Relaxed structures: ScInN2

In ScInN2, every In atom was replaced by Al or Ga. Each began in the structure of ScInN2, and the atoms and the lattice relaxed within its symmetry.

ScInN2 (R-3m), relaxed in vdW-DF-cx (SIESTA):
{"group": "R-3m", "cell": {"a": 3.272, "c": 15.667}, "sites": [["In", "3b", 0, 0, 0.5], ["N", "6c", 0, 0, 0.2553], ["Sc", "3a", 0, 0, 0]]}

ScGaN2 (R-3m), relaxed in vdW-DF-cx (SIESTA):
{"group": "R-3m", "cell": {"a": 3.13, "c": 14.861}, "sites": [["Ga", "3b", 0, 0, 0.5], ["N", "6c", 0, 0, 0.2477], ["Sc", "3a", 0, 0, 0]]}

ScGaN2 (R-3m), held on the lattice of ScInN2, relaxed in vdW-DF-cx (SIESTA):
{"group": "R-3m", "cell": {"a": 3.272, "c": 15.667}, "sites": [["Ga", "3b", 0, 0, 0.5], ["N", "6c", 0, 0, 0.2487], ["Sc", "3a", 0, 0, 0]]}
